Computed properties of Ba3ZrNb2O9 (P-3m1)

This crystal was modelled from Pb3ZrTi2O9 (P-3m1; itself made from PbTiO3 by substitution) by replacing Ti by Sn, then replacing Pb by Sr, then replacing Sr by Ba, then replacing Sn by Nb.

Method
The DFT code relaxed the cell in PBE, with the DFT code's soft PAW datasets, plane waves to 420 eV, Gaussian smearing of 0.1 eV. A copy was also relaxed with the machine-learned potential MACE-MPA-0 and r2SCAN.

Computing times, on virtual CPUs of a shared Intel Xeon (Granite Rapids) server
Method | k-points | One run
PBE | 6×6×4 | 24 s on 1 CPU
r2SCAN | 6×6×4 | 77 s on 1 CPU
MACE-MPA-0 | n/a | under 1 s on 1 CPU
One run is the wall time to compute the 15-atom cell from scratch, at fixed geometry with those k-points, plus any analysis of its bands, orbitals and charges, which differs between methods.

The density of states is a broadened average over interpolated bands, and can be 20% or more from the value at the Fermi level itself.

Structure
The crystal is trigonal (P-3m1). Its primitive cell in fractional coordinates:
a, b, c = 5.877, 5.877, 7.195 Å; α, β, γ = 90°, 90°, 120°
O 0.6607 0.8303 0.3286
O 0.1697 0.3393 0.3286
O 0.8303 0.1697 0.6714
O 0 0.5 0
O 0.5 0 0
O 0.1697 0.8303 0.3286
O 0.3393 0.1697 0.6714
O 0.8303 0.6607 0.6714
O 0.5 0.5 0
Nb 0.3333 0.6667 0.1628
Nb 0.6667 0.3333 0.8372
Zr 0 0 0.5
Ba 0.6667 0.3333 0.3335
Ba 0 0 0
Ba 0.3333 0.6667 0.6665

Properties
Property | Method and value
Formation energy (eV/atom) | PBE gives −2.980, MACE-MPA-0 gives −3.051, r2SCAN gives −3.266
Volume per atom (Å³) | PBE gives 14.35, MACE-MPA-0 gives 14.68, r2SCAN gives 14.13
Bulk modulus (GPa) | PBE gives 162, MACE-MPA-0 gives 150
Density of states within 0.4 eV of E_F (states/eV per atom) | PBE gives 0.24, r2SCAN gives 0.24
Shear modulus (GPa) | PBE gives 87, MACE-MPA-0 gives 72

It has no band gap in PBE, and the states at the Fermi level are mainly Nb d.

Stability
At 0 K, MACE-MPA-0 finds no imaginary vibration in a supercell of 60 atoms.